Relaxed structures: ZrSnSe4

In ZrSnSe4, every Se atom was replaced by S or Te. Each began in the structure of ZrSnSe4, and the atoms and the lattice relaxed within its symmetry.

ZrSnS4 (Cmmm), unstable to distortion according to a learned potential, relaxed in r2SCAN (VASP):
{"group": "Cmmm", "cell": {"a": 8.572, "b": 8.68, "c": 3.749}, "sites": [["S", "4g", 0.1956, 0.5, 0], ["S", "4j", 0, 0.1948, 0.5], ["Sn", "2c", 0, 0.5, 0.5], ["Zr", "2a", 0, 0, 0]]}

ZrSnTe4 (Cmmm), unstable to distortion according to a learned potential, relaxed in r2SCAN (VASP):
{"group": "Cmmm", "cell": {"a": 9.684, "b": 9.903, "c": 4.335}, "sites": [["Sn", "2c", 0, 0.5, 0.5], ["Te", "4g", 0.201, 0.5, 0], ["Te", "4j", 0, 0.1922, 0.5], ["Zr", "2a", 0, 0, 0]]}

ZrSnTe4 (Cmmm), unstable to distortion according to a learned potential, relaxed in PBEsol (VASP):
{"group": "Cmmm", "cell": {"a": 9.599, "b": 9.782, "c": 4.287}, "sites": [["Sn", "2c", 0, 0.5, 0.5], ["Te", "4g", 0.2039, 0.5, 0], ["Te", "4j", 0, 0.1931, 0.5], ["Zr", "2a", 0, 0, 0]]}

ZrSnS4 (Cmmm), held on the lattice of ZrSnSe4, relaxed in r2SCAN (VASP):
{"group": "Cmmm", "cell": {"a": 9.006, "b": 9.155, "c": 3.943}, "sites": [["S", "4g", 0.19, 0.5, 0], ["S", "4j", 0, 0.1832, 0.5], ["Sn", "2c", 0, 0.5, 0.5], ["Zr", "2a", 0, 0, 0]]}

ZrSnS4 (Cmmm), held on the lattice of ZrSnSe4, relaxed in PBEsol (VASP):
{"group": "Cmmm", "cell": {"a": 8.941, "b": 9.098, "c": 3.918}, "sites": [["S", "4g", 0.1928, 0.5, 0], ["S", "4j", 0, 0.1833, 0.5], ["Sn", "2c", 0, 0.5, 0.5], ["Zr", "2a", 0, 0, 0]]}
